Crystal record: CuBiO2 (P63/mmc)

The starting structure is a calculated one from the Alexandria database (agm002169487).

The geometry is from HSE06 (VASP, 520 eV cutoff) under symmetry constraints. Values from r2SCAN (VASP) and LDA+U (GPAW; U = 5.0 eV on Cu 3d) follow a separate relaxation.

Computing times, on virtual CPUs of a shared Intel Xeon server
Method | k-points | One run
HSE06 (VASP) | 4×4×1 | not given
r2SCAN (VASP) | 8×8×2 | not given
LDA+U (GPAW) | 8×8×2 | 1.8 min on 2 CPUs
rSCAN (GPAW) | 8×8×2 | 5.7 min on 4 CPUs
TASK (GPAW) | 8×8×2 | 3.8 min on 2 CPUs
TASK (VASP) | 8×8×2 | not given
N12-SX (VASP) | 4×4×1 | not given
One run is the wall time to compute the 8-atom cell from scratch, at fixed geometry with those k-points, plus any analysis of its bands, orbitals and charges, which differs between methods. Semilocal runs correct the energies, forces and stresses of HSE06 (VASP) for a coarse k-mesh, and a single run's time leaves them out.

A machine-learned potential finds that this structure, once disturbed, distorts and gains at least 30 meV per atom. Spin-orbit coupling is left out of the properties listed below, though the crystal holds Bi. Optical values are for the mean permittivity over polarisations, from direct transitions, broadened by 0.1 eV or more, and lack excitons, local fields and phonons. They have a k-mesh of their own (20×20×6), which can leave them a few per cent off. For HSE06 they come from its own bands, often on a coarser mesh. The onset of absorption is not the band gap. In tests on known crystals, it was typically 23% too low in PBEsol and 8% too low in r2SCAN, but 9% too high with the hybrid HSE06. In tests on transparent crystals, the index at 589 nm was typically 11% too high in PBEsol and 6% too high in r2SCAN, and 3 or 4% off with the hybrid HSE06. The HSE06 k-mesh is coarse, which can put its gap about 0.1 eV off. A review of the runs doubts the onset of strong absorption (10 per μm), refractive index at 589 nm and reflectance at 589 nm from N12-SX (VASP), as the result may have an error that comes from the set-up or the analysis.

The crystal is hexagonal (P63/mmc). Its primitive cell in POSCAR format:
CuBiO2
1.0
3.7013 0 0
-1.8506 3.2054 0
0 0 11.5998
O Cu Bi
4 2 2
Direct
0.3333 0.6667 0.093
0.6667 0.3333 0.907
0.6667 0.3333 0.593
0.3333 0.6667 0.407
0.3333 0.6667 0.25
0.6667 0.3333 0.75
0 0 0
0 0 0.5

Bi has 6 O at 2.39 Å.

Property | Method and value
Band gap (eV) | HSE06 gives 1.54, r2SCAN gives 0.62, LDA+U gives 0.55
Formation energy (eV/atom) | HSE06 gives −0.839, r2SCAN gives −0.909
Volume per atom (Å³) | HSE06 gives 17.20, r2SCAN gives 17.27, LDA+U gives 16.53
Onset of strong absorption (10 per μm), in eV | HSE06 gives 3.28, r2SCAN gives 2.34
Reflectance at 589 nm (%) | HSE06 gives 16.3, r2SCAN gives 25.0
Refractive index at 589 nm | HSE06 gives 2.36, r2SCAN gives 2.99

In HSE06 the gap is indirect; the conduction edge is mainly Bi p.

At 0 K, PBEsol in the program VASP finds no imaginary vibration at the zone centre, though the machine-learned potential MACE-MPA-0 finds it unstable, with imaginary vibration in a supercell of 32 atoms (down to 97i cm⁻¹).